Relaxed structures: InN

One point defect at a time was put into InN: In vacancy; N vacancy; O interstitial. The perfect cell has 36 atoms. Its lattice was held, and the atoms relaxed.

A neutral O interstitial in InN (P63mc), 36-atom cell, relaxed in PBE (VASP):
37
Lattice="0 -6.2055 -5.7906 5.3741 3.1027 -5.7906 5.3741 -3.1027 5.7906" pbc="T T T"
In 3.579 -4.157 -8.616
In 7.169 -4.157 -8.616
In 5.374 -1.044 -8.142
In 1.858 -5.252 -5.832
In 8.89 -5.252 -5.832
In 5.374 -5.191 -5.725
In 3.537 -2.106 -5.667
In 7.212 -2.106 -5.667
In 5.374 1.073 -5.613
N 3.567 -4.177 -5.041
N 7.181 -4.177 -5.041
N 5.374 -1.061 -5.049
In 3.549 -4.149 -2.863
In 7.199 -4.149 -2.863
In 1.753 -1.092 -2.865
In 8.995 -1.092 -2.865
In 5.374 -7.259 -2.823
In 5.374 -1.061 -2.836
N 5.374 -5.15 -2.251
N 3.569 -2.086 -2.154
N 7.179 -2.086 -2.154
N 1.832 -5.223 -2.065
N 8.917 -5.223 -2.065
N 5.374 1.012 -2.137
In 5.374 -5.026 -0.087
In 3.578 -2.066 0.052
In 7.17 -2.066 0.052
N 5.374 -7.322 0.204
N 3.594 -4.12 0.74
N 7.155 -4.12 0.74
N 1.818 -1.041 0.794
N 5.374 -1.049 0.75
N 8.931 -1.041 0.794
O 5.374 -6.557 1.483
N 3.57 -2.123 3.574
N 7.179 -2.123 3.574
N 5.374 -5.115 3.819
